Relaxed structures: Cs4SrCaMg2Bi4

The Mg and Sr atoms of Cs4SrCaMg2Bi4 were arranged in different patterns on the sites that they share. All patterns used one cell of 24 atoms with 6 of these sites, and the atoms and the lattice relaxed.

Cs4SrCaMg2Bi4 (Fmm2), relaxed in r2SCAN (VASP):
{"group": "Fmm2", "cell": {"a": 10.664, "b": 10.685, "c": 18.21}, "sites": [["Bi", "8c", 0, 0.2442, 0.9041], ["Bi", "8d", 0.2442, 0, 0.096], ["Ca", "4a", 0, 0, 0], ["Cs", "8c", 0, 0.2496, 0.1789], ["Cs", "8d", 0.2496, 0, 0.821], ["Mg", "8b", 0.25, 0.25, 0], ["Sr", "4a", 0, 0, 0.4999]]}

Cs4SrCaMg2Bi4 (Fmm2), relaxed in PBEsol (VASP):
{"group": "Fmm2", "cell": {"a": 10.533, "b": 10.56, "c": 17.894}, "sites": [["Bi", "8c", 0, 0.2442, 0.9023], ["Bi", "8d", 0.2441, 0, 0.0979], ["Ca", "4a", 0, 0, 0.9999], ["Cs", "8c", 0, 0.2498, 0.178], ["Cs", "8d", 0.2498, 0, 0.8219], ["Mg", "8b", 0.25, 0.25, 0], ["Sr", "4a", 0, 0, 0.4999]]}

Cs4SrCaMg2Bi4 (P1), relaxed in PBEsol (VASP):
24
Lattice="5.2899 -0.0014 8.8869 -5.2924 0.0066 8.8885 0.008 -10.6129 -0.0031" pbc="T T T"
Cs 0.03 -7.99 3.155
Cs -0.072 -2.63 3.201
Cs 2.617 -10.564 5.722
Cs -2.657 -5.409 5.712
Cs 2.651 -5.319 5.701
Cs -2.599 -10.538 5.758
Bi 0.168 -2.565 7.184
Bi 0.005 -8.064 7.268
Mg 2.643 -2.61 8.843
Mg 0.026 -10.596 8.877
Ca 5.246 -10.576 8.878
Mg -2.612 -7.957 8.929
Mg 2.617 -8 8.894
Ca 0.057 -5.35 8.887
Sr 5.249 -5.336 8.891
Sr -2.607 -2.619 8.881
Bi 2.536 -0.004 10.514
Bi -2.556 -10.449 10.554
Bi -2.571 -5.447 10.661
Bi 2.584 -5.311 10.665
Cs 0.023 -8.025 12.024
Cs 0.034 -2.578 12.041
Bi -0.003 -8.015 16.035
Bi -0.146 -2.576 15.988

Cs4SrCaMg2Bi4 (C2), relaxed in r2SCAN (VASP):
{"group": "C2", "cell": {"a": 10.78, "b": 17.88, "c": 7.619, "beta": 134.92}, "sites": [["Bi", "4c", 0.244, 0.0923, 0.9703], ["Bi", "4c", 0.244, 0.9076, 0.5177], ["Ca", "2a", 0, 0.9999, 0], ["Cs", "4c", 0.2489, 0.1789, 0.5089], ["Cs", "4c", 0.2489, 0.8211, 0.9889], ["Mg", "2a", 0, 0.5, 0], ["Mg", "2b", 0, 0, 0.5], ["Sr", "2b", 0, 0.5001, 0.5]]}

Cs4SrCaMg2Bi4 (C2), relaxed in PBEsol (VASP):
{"group": "C2", "cell": {"a": 10.657, "b": 17.586, "c": 7.533, "beta": 134.91}, "sites": [["Bi", "4c", 0.244, 0.0945, 0.9712], ["Bi", "4c", 0.2441, 0.9055, 0.5168], ["Ca", "2a", 0, 0.9999, 0], ["Cs", "4c", 0.2489, 0.8221, 0.9888], ["Cs", "4c", 0.2489, 0.1779, 0.5089], ["Mg", "2a", 0, 0.5, 0], ["Mg", "2b", 0, 0, 0.5], ["Sr", "2b", 0, 0.5001, 0.5]]}

Cs4SrCaMg2Bi4 (Ama2), relaxed in PBEsol (VASP):
{"group": "Ama2", "cell": {"a": 10.592, "b": 10.653, "c": 17.717}, "sites": [["Bi", "4b", 0.25, 0.0118, 0.3419], ["Bi", "4b", 0.25, 0.4951, 0.3512], ["Bi", "8c", 0.0089, 0.2347, 0.1552], ["Ca", "4b", 0.25, 0.26, 0.7503], ["Cs", "4b", 0.25, 0.0004, 0.0732], ["Cs", "4b", 0.25, 0.4889, 0.0702], ["Cs", "8c", 0.0054, 0.2478, 0.4276], ["Mg", "4a", 0, 0, 0.2487], ["Mg", "4b", 0.25, 0.248, 0.2502], ["Sr", "4a", 0, 0, 0.7486]]}
